Relaxed structures: Y6InAlN8

One point defect at a time was put into Y6InAlN8: Y vacancy (site 3 of 3); Li interstitial. The perfect cell has 32 atoms. Its lattice was held, and the atoms relaxed.

A neutral Y vacancy (site 3 of 3) in Y6InAlN8 (C2/m), 32-atom cell, spin-polarized, relaxed in PBEsol:
31
Lattice="-0.4955 3.3829 5.8209 0.4955 3.3829 -5.8209 -10.8373 -1.6914 0.0012" pbc="T T T"
Al -10.226 1.71 -5.604
Y -5.103 3.36 -4.366
N -0.847 3.384 -4.12
N -3.745 1.693 -3.286
In -10.489 0.065 -2.899
In -10.507 3.327 -2.894
N -6.54 3.5 -2.487
Y -2.377 3.371 -2.205
N -9.611 1.692 -1.57
Y -5.357 1.691 -1.502
Y -5.24 5.076 -1.464
N -1.173 1.716 -1.058
N -1.193 5.041 -1.076
Y -8.19 -0.007 -0.71
Y -8.195 3.393 -0.709
N -3.955 0.021 -0.371
N -3.965 3.358 -0.38
Al -10.837 1.682 0.026
N -6.736 5.074 0.253
N -6.889 1.693 0.381
Y -2.656 1.693 0.696
Y -2.629 5.069 0.701
N -9.872 0.073 0.941
N -9.883 3.317 0.938
Y -5.592 3.405 1.458
N -1.391 3.381 1.722
Y -8.449 1.687 2.194
N -4.185 1.689 2.517
N -7.036 3.264 3.333
Y -2.811 3.387 3.636
N -9.948 1.695 4.109

A neutral Li interstitial in Y6InAlN8 (C2/m), 32-atom cell, relaxed in PBEsol:
33
Lattice="-0.4955 3.3829 5.8209 0.4955 3.3829 -5.8209 -10.8373 -1.6914 0.0012" pbc="T T T"
Li -3.07 3.383 -4.161
N -0.996 3.382 -4.052
Y -7.984 1.677 -3.658
N -3.682 1.728 -3.271
In 0.245 1.697 -2.921
N -6.669 3.381 -2.56
Y -2.283 3.385 -2.024
N -9.507 1.693 -1.705
Y -5.281 1.694 -1.456
Y -5.274 5.071 -1.453
N -1.086 1.623 -1.031
N -1.08 5.138 -1.026
Y -8.186 0 -0.741
Y -8.159 3.382 -0.722
N -3.935 3.382 -0.367
N -3.965 -0.003 -0.319
Al -10.711 1.697 0.062
N -6.882 1.7 0.376
N -6.89 5.066 0.376
Y -2.556 1.778 0.682
Y -2.56 4.989 0.681
N -9.761 0.019 0.99
N -9.757 3.369 0.993
Y -5.765 -0.004 1.435
Y -5.53 3.383 1.46
N -1.323 3.384 1.725
Y -8.444 1.706 2.197
N -4.176 1.652 2.551
In -11.075 -0.003 2.902
N -7.125 3.386 3.258
Y -2.927 3.383 3.641
N -9.973 1.692 4.104
Al -11.319 1.689 5.684
